Relaxed structures: Mg2Au2Ag3

Films of Mg2Au2Ag3 were cut with (001) or (100) faces. Each has the bulk's composition, and bare surfaces. Indices refer to the conventional cell of the ordered crystal (C2/m). The in-plane lattice was held at the bulk's, and all atoms relaxed.

The (001) surface of Mg2Au2Ag3 (C2/m), 12.9 Å film, relaxed in r2SCAN (VASP):
14
Lattice="4.1572 0 0 -2.0786 4.4948 0 0 0 24.9556" pbc="T T F"
Ag 0 1.615 6.531
Au 0 4.378 7.488
Mg 2.079 2.717 8.064
Ag 0 1.021 9.257
Mg 0 3.857 10.237
Au 2.079 2.164 10.913
Ag 0 0.353 12.034
Ag 0 3.013 12.921
Au 2.079 1.202 14.042
Mg 2.079 4.004 14.719
Ag 0 2.345 15.698
Mg 2.079 0.649 16.891
Au 2.079 3.483 17.467
Ag 0 1.751 18.425

The (001) surface of Mg2Au2Ag3 (C2/m), 12.9 Å film, relaxed in PBEsol (VASP):
14
Lattice="4.1251 0 0 -2.0625 4.4823 0 0 0 24.9556" pbc="T T F"
Ag 0 1.688 6.614
Au 0 4.447 7.539
Mg 2.063 2.772 8.122
Ag 0 1.069 9.302
Mg 0 3.873 10.276
Au 2.063 2.154 10.986
Ag 0 0.355 12.037
Ag 0 3.002 12.918
Au 2.063 1.202 13.97
Mg 2.063 3.966 14.679
Ag 0 2.288 15.654
Mg 2.063 0.585 16.833
Au 2.063 3.392 17.416
Ag 0 1.669 18.342
